Relaxed structures: Ca2MgO3

Hydrostatic pressure was applied to Ca2MgO3. The atoms and the lattice relaxed at each pressure.

Ca2MgO3 (Immm), relaxed in LDA (VASP):
{"group": "Immm", "cell": {"a": 3.193, "b": 4.608, "c": 9.649}, "sites": [["Ca", "4i", 0, 0, 0.3339], ["Mg", "2a", 0, 0, 0], ["O", "2d", 0, 0.5, 0], ["O", "4j", 0, 0.5, 0.3484]]}

Ca2MgO3 (Immm), relaxed in mBEEF (VASP):
{"group": "Immm", "cell": {"a": 3.253, "b": 4.725, "c": 9.866}, "sites": [["Ca", "4i", 0, 0, 0.3344], ["Mg", "2a", 0, 0, 0], ["O", "2d", 0, 0.5, 0], ["O", "4j", 0, 0.5, 0.3501]]}

Ca2MgO3 (Immm), relaxed in vdW-DF-cx (SIESTA):
{"group": "Immm", "cell": {"a": 3.255, "b": 4.68, "c": 9.826}, "sites": [["Ca", "4i", 0, 0, 0.3343], ["Mg", "2a", 0, 0, 0], ["O", "2d", 0, 0.5, 0], ["O", "4j", 0, 0.5, 0.3466]]}

Ca2MgO3 (Immm), at 1.5 GPa, relaxed in r2SCAN (our DFT code):
{"group": "Immm", "cell": {"a": 3.225, "b": 4.656, "c": 9.757}, "sites": [["Ca", "4i", 0, 0, 0.3342], ["Mg", "2a", 0, 0, 0], ["O", "2d", 0, 0.5, 0], ["O", "4j", 0, 0.5, 0.3487]]}

Ca2MgO3 (Immm), at 1.5 GPa, relaxed in PBEsol (our DFT code):
{"group": "Immm", "cell": {"a": 3.217, "b": 4.637, "c": 9.716}, "sites": [["Ca", "4i", 0, 0, 0.3342], ["Mg", "2a", 0, 0, 0], ["O", "2d", 0, 0.5, 0], ["O", "4j", 0, 0.5, 0.3477]]}

Ca2MgO3 (Immm), at 1.5 GPa, relaxed in LDA (VASP):
{"group": "Immm", "cell": {"a": 3.182, "b": 4.59, "c": 9.617}, "sites": [["Ca", "4i", 0, 0, 0.3337], ["Mg", "2a", 0, 0, 0], ["O", "2d", 0, 0.5, 0], ["O", "4j", 0, 0.5, 0.3485]]}

Ca2MgO3 (Immm), at 1.5 GPa, relaxed in r2SCAN+D4 (our DFT code):
{"group": "Immm", "cell": {"a": 3.217, "b": 4.645, "c": 9.736}, "sites": [["Ca", "4i", 0, 0, 0.3341], ["Mg", "2a", 0, 0, 0], ["O", "2d", 0, 0.5, 0], ["O", "4j", 0, 0.5, 0.3487]]}

Ca2MgO3 (Immm), at 1.5 GPa, relaxed in mBEEF (VASP):
{"group": "Immm", "cell": {"a": 3.24, "b": 4.704, "c": 9.826}, "sites": [["Ca", "4i", 0, 0, 0.3341], ["Mg", "2a", 0, 0, 0], ["O", "2d", 0, 0.5, 0], ["O", "4j", 0, 0.5, 0.3502]]}

Ca2MgO3 (Immm), at 1.5 GPa, relaxed in vdW-DF-cx (SIESTA):
{"group": "Immm", "cell": {"a": 3.241, "b": 4.66, "c": 9.787}, "sites": [["Ca", "4i", 0, 0, 0.3341], ["Mg", "2a", 0, 0, 0], ["O", "2d", 0, 0.5, 0], ["O", "4j", 0, 0.5, 0.3468]]}

Ca2MgO3 (Immm), at 3 GPa, relaxed in r2SCAN (our DFT code):
{"group": "Immm", "cell": {"a": 3.213, "b": 4.638, "c": 9.724}, "sites": [["Ca", "4i", 0, 0, 0.334], ["Mg", "2a", 0, 0, 0], ["O", "2d", 0, 0.5, 0], ["O", "4j", 0, 0.5, 0.3488]]}

Ca2MgO3 (Immm), at 3 GPa, relaxed in PBEsol (our DFT code):
{"group": "Immm", "cell": {"a": 3.205, "b": 4.619, "c": 9.682}, "sites": [["Ca", "4i", 0, 0, 0.334], ["Mg", "2a", 0, 0, 0], ["O", "2d", 0, 0.5, 0], ["O", "4j", 0, 0.5, 0.3479]]}

Ca2MgO3 (Immm), at 3 GPa, relaxed in LDA (VASP):
{"group": "Immm", "cell": {"a": 3.171, "b": 4.574, "c": 9.586}, "sites": [["Ca", "4i", 0, 0, 0.3335], ["Mg", "2a", 0, 0, 0], ["O", "2d", 0, 0.5, 0], ["O", "4j", 0, 0.5, 0.3487]]}

Ca2MgO3 (Immm), at 3 GPa, relaxed in r2SCAN+D4 (our DFT code):
{"group": "Immm", "cell": {"a": 3.206, "b": 4.628, "c": 9.703}, "sites": [["Ca", "4i", 0, 0, 0.3339], ["Mg", "2a", 0, 0, 0], ["O", "2d", 0, 0.5, 0], ["O", "4j", 0, 0.5, 0.3489]]}

Ca2MgO3 (Immm), at 3 GPa, relaxed in mBEEF (VASP):
{"group": "Immm", "cell": {"a": 3.228, "b": 4.684, "c": 9.789}, "sites": [["Ca", "4i", 0, 0, 0.3339], ["Mg", "2a", 0, 0, 0], ["O", "2d", 0, 0.5, 0], ["O", "4j", 0, 0.5, 0.3503]]}

Ca2MgO3 (Immm), at 3 GPa, relaxed in vdW-DF-cx (SIESTA):
{"group": "Immm", "cell": {"a": 3.228, "b": 4.642, "c": 9.749}, "sites": [["Ca", "4i", 0, 0, 0.3339], ["Mg", "2a", 0, 0, 0], ["O", "2d", 0, 0.5, 0], ["O", "4j", 0, 0.5, 0.3469]]}

Ca2MgO3 (Immm), at 4.5 GPa, relaxed in r2SCAN (our DFT code):
{"group": "Immm", "cell": {"a": 3.201, "b": 4.621, "c": 9.692}, "sites": [["Ca", "4i", 0, 0, 0.3338], ["Mg", "2a", 0, 0, 0], ["O", "2d", 0, 0.5, 0], ["O", "4j", 0, 0.5, 0.349]]}

Ca2MgO3 (Immm), at 4.5 GPa, relaxed in PBEsol (our DFT code):
{"group": "Immm", "cell": {"a": 3.193, "b": 4.601, "c": 9.649}, "sites": [["Ca", "4i", 0, 0, 0.3338], ["Mg", "2a", 0, 0, 0], ["O", "2d", 0, 0.5, 0], ["O", "4j", 0, 0.5, 0.348]]}

Ca2MgO3 (Immm), at 4.5 GPa, relaxed in LDA (VASP):
{"group": "Immm", "cell": {"a": 3.16, "b": 4.558, "c": 9.557}, "sites": [["Ca", "4i", 0, 0, 0.3334], ["Mg", "2a", 0, 0, 0], ["O", "2d", 0, 0.5, 0], ["O", "4j", 0, 0.5, 0.3488]]}

Ca2MgO3 (Immm), at 4.5 GPa, relaxed in r2SCAN+D4 (our DFT code):
{"group": "Immm", "cell": {"a": 3.194, "b": 4.611, "c": 9.672}, "sites": [["Ca", "4i", 0, 0, 0.3338], ["Mg", "2a", 0, 0, 0], ["O", "2d", 0, 0.5, 0], ["O", "4j", 0, 0.5, 0.349]]}

Ca2MgO3 (Immm), at 4.5 GPa, relaxed in mBEEF (VASP):
{"group": "Immm", "cell": {"a": 3.217, "b": 4.665, "c": 9.754}, "sites": [["Ca", "4i", 0, 0, 0.3337], ["Mg", "2a", 0, 0, 0], ["O", "2d", 0, 0.5, 0], ["O", "4j", 0, 0.5, 0.3504]]}

Ca2MgO3 (Immm), at 4.5 GPa, relaxed in vdW-DF-cx (SIESTA):
{"group": "Immm", "cell": {"a": 3.216, "b": 4.624, "c": 9.714}, "sites": [["Ca", "4i", 0, 0, 0.3338], ["Mg", "2a", 0, 0, 0], ["O", "2d", 0, 0.5, 0], ["O", "4j", 0, 0.5, 0.3471]]}
